Relaxed structures: NbC

In NbC, one Nb atom in 27 was replaced by Fe or Pt. All runs used one cell of 54 atoms, in which the atoms and the lattice relaxed.

NbC (Fm-3m), relaxed in HSE12s:
{"group": "Fm-3m", "cell": {"a": 4.445}, "sites": [["C", "4b", 0, 0, 0.5], ["Nb", "4a", 0, 0, 0]]}

Fe substituting for Nb in NbC (Fm-3m), 1 in 27, spin-polarized, relaxed in PBEsol:
{"group": "Fm-3m", "cell": {"a": 13.326}, "sites": [["C", "4b", 0, 0, 0.5], ["C", "24e", 0, 0, 0.1644], ["C", "32f", 0.1665, 0.1665, 0.1665], ["C", "48i", 0, 0.1668, 0.3332], ["Fe", "4a", 0, 0, 0], ["Nb", "24e", 0, 0, 0.3354], ["Nb", "32f", 0.1664, 0.1664, 0.3336], ["Nb", "48h", 0, 0.1656, 0.1656]]}

Fe substituting for Nb in NbC (Fm-3m), 1 in 27, spin-polarized, relaxed in r2SCAN:
{"group": "Fm-3m", "cell": {"a": 13.429}, "sites": [["C", "4b", 0, 0, 0.5], ["C", "24e", 0, 0, 0.1666], ["C", "32f", 0.1669, 0.1669, 0.1669], ["C", "48i", 0, 0.1672, 0.3328], ["Fe", "4a", 0, 0, 0], ["Nb", "24e", 0, 0, 0.3364], ["Nb", "32f", 0.1657, 0.1657, 0.3343], ["Nb", "48h", 0, 0.1647, 0.1647]]}

Fe substituting for Nb in NbC (Fm-3m), 1 in 27, spin-polarized, relaxed in HSE06 (doubtful):
{"group": "Fm-3m", "cell": {"a": 13.347}, "sites": [["C", "4b", 0, 0, 0.5], ["C", "24e", 0, 0, 0.167], ["C", "32f", 0.1672, 0.1672, 0.1672], ["C", "48i", 0, 0.1674, 0.3326], ["Fe", "4a", 0, 0, 0], ["Nb", "24e", 0, 0, 0.3365], ["Nb", "32f", 0.1653, 0.1653, 0.3347], ["Nb", "48h", 0, 0.1645, 0.1645]]}

Fe substituting for Nb in NbC (Fm-3m), 1 in 27, spin-polarized, relaxed in HSE12s (doubtful):
{"group": "Fm-3m", "cell": {"a": 13.326}, "sites": [["C", "4b", 0, 0, 0.5], ["C", "24e", 0, 0, 0.1665], ["C", "32f", 0.1674, 0.1674, 0.1674], ["C", "48i", 0, 0.1674, 0.3326], ["Fe", "4a", 0, 0, 0], ["Nb", "24e", 0, 0, 0.336], ["Nb", "32f", 0.1653, 0.1653, 0.3347], ["Nb", "48h", 0, 0.165, 0.165]]}

Pt substituting for Nb in NbC (Fm-3m), 1 in 27, relaxed in PBEsol:
{"group": "Fm-3m", "cell": {"a": 13.351}, "sites": [["C", "4b", 0, 0, 0.5], ["C", "24e", 0, 0, 0.1651], ["C", "32f", 0.1661, 0.1661, 0.1661], ["C", "48i", 0, 0.1658, 0.3342], ["Nb", "24e", 0, 0, 0.3344], ["Nb", "32f", 0.167, 0.167, 0.333], ["Nb", "48h", 0, 0.1684, 0.1684], ["Pt", "4a", 0, 0, 0]]}

Pt substituting for Nb in NbC (Fm-3m), 1 in 27, relaxed in r2SCAN:
{"group": "Fm-3m", "cell": {"a": 13.447}, "sites": [["C", "4b", 0, 0, 0.5], ["C", "24e", 0, 0, 0.1658], ["C", "32f", 0.1659, 0.1659, 0.1659], ["C", "48i", 0, 0.1658, 0.3342], ["Nb", "24e", 0, 0, 0.3351], ["Nb", "32f", 0.1673, 0.1673, 0.3327], ["Nb", "48h", 0, 0.1682, 0.1682], ["Pt", "4a", 0, 0, 0]]}

Pt substituting for Nb in NbC (Fm-3m), 1 in 27, relaxed in HSE06:
{"group": "Fm-3m", "cell": {"a": 13.36}, "sites": [["C", "4b", 0, 0, 0.5], ["C", "24e", 0, 0, 0.1643], ["C", "32f", 0.1657, 0.1657, 0.1657], ["C", "48i", 0, 0.1654, 0.3346], ["Nb", "24e", 0, 0, 0.3342], ["Nb", "32f", 0.1675, 0.1675, 0.3325], ["Nb", "48h", 0, 0.1688, 0.1688], ["Pt", "4a", 0, 0, 0]]}

Pt substituting for Nb in NbC (Fm-3m), 1 in 27, relaxed in HSE12s:
{"group": "Fm-3m", "cell": {"a": 13.336}, "sites": [["C", "4b", 0, 0, 0.5], ["C", "24e", 0, 0, 0.1643], ["C", "32f", 0.1657, 0.1657, 0.1657], ["C", "48i", 0, 0.1656, 0.3344], ["Nb", "24e", 0, 0, 0.3345], ["Nb", "32f", 0.1674, 0.1674, 0.3326], ["Nb", "48h", 0, 0.1687, 0.1687], ["Pt", "4a", 0, 0, 0]]}
